BaHfAs2O8 (P-3)

The starting structure is a calculated one from the Alexandria database (agm004878982).

Our DFT code relaxed the cell in HSE06, with our DFT code's soft PAW datasets, plane waves to 420 eV, Gaussian smearing of 0.02 eV. That geometry also served for the hybrid DD-r2SCANH+SOC (our DFT code). A copy was also relaxed with r2SCAN (our DFT code) and the machine-learned potential SevenNet-0.

Computing times, on virtual CPUs of a shared AMD EPYC server
Method | k-points | One run
HSE06 (our DFT code) | 6×6×4 | 61 s on 4 CPUs
HSE06 (VASP) | 3×3×2 | not given
r2SCAN (our DFT code) | 6×6×4 | 42 s on 1 CPU
MS0 (VASP) | 6×6×4 | not given
DD-r2SCANH+SOC (our DFT code) | 3×3×2 | 2.5 min on 4 CPUs
HSE06+BSE (VASP) | 5×5×3 | not given
SevenNet-0 | n/a | under 1 s on 1 CPU
One run is the wall time to compute the 12-atom cell from scratch, at fixed geometry with those k-points, plus any analysis of its bands, orbitals and charges, which differs between methods. One run of DD-r2SCANH+SOC (our DFT code) leaves out the run for its permittivity. Semilocal runs correct the energies, forces and stresses of HSE06 (VASP) for a coarse k-mesh, and a single run's time leaves them out. The time of a method with +BSE in its name includes its semilocal bands and screening, but not the run whose gap it borrows.

DD-r2SCANH is a dielectric-dependent global hybrid on r2SCAN, whose share of exact exchange is 1/ε∞. By the cell's electronic permittivity in r2SCAN, 1/ε∞ is 32.7%.

data_BaHfAs2O8
_symmetry_space_group_name_H-M 'P-3'
_symmetry_Int_Tables_number 147
_cell_length_a 5.362
_cell_length_b 5.362
_cell_length_c 7.708
_cell_angle_alpha 90
_cell_angle_beta 90
_cell_angle_gamma 120
loop_
_atom_site_label
_atom_site_fract_x
_atom_site_fract_y
_atom_site_fract_z
O1 0.3333 0.6667 0.0446
O2 0.0968 0.3353 0.3325
As1 0.3333 0.6667 0.2585
Ba1 0 0 0
Hf1 0 0 0.5

Property | Method and value
Band gap (eV) | HSE06 gives 6.10, r2SCAN gives 4.93, DD-r2SCANH+SOC gives 7.96
Formation energy (eV/atom) | HSE06 gives −2.299, r2SCAN gives −2.403, SevenNet-0 gives −2.250
Volume per atom (Å³) | HSE06 gives 16.00, r2SCAN gives 15.49, SevenNet-0 gives 16.33
Bulk modulus (GPa) | SevenNet-0 gives 34
Harmonic-mean electron mass (m_e) | r2SCAN gives 0.482
Shear modulus (GPa) | SevenNet-0 gives 25

In HSE06 the gap is indirect; the conduction edge is mainly O s, O p and As s. TASK in the program GPAW has no result, as it didn't converge within the allowed steps. Excitons were added by the Bethe-Salpeter equation (HSE06+BSE, in VASP), on PBEsol bands moved rigidly to the gap of HSE06. In tests, such excitons' binding energies lay up to 35% above those of published calculations. The ions are held still. In a polar crystal their screening weakens the real binding, at times severalfold if it is well under 1 eV. The equation's k-mesh and limited bands can put its refractive index 5% off, or 10% near the absorption edge. HSE06's gap is often 1 to 3 eV too narrow in a wide-gap crystal, and about 1 eV in a thin film, which puts the excitons too low by as much, and an index up to 15% too high. In HSE06+BSE, the lowest direct exciton's binding energy is 1.12 eV, the lowest bright exciton's energy is 5.05 eV and the mean refractive index at 589 nm is 1.86. The binding energy counts from the smallest direct gap, and that exciton is bright.

At 0 K, PBEsol in the program VASP finds it unstable, with imaginary vibration at the zone centre (down to 40i cm⁻¹).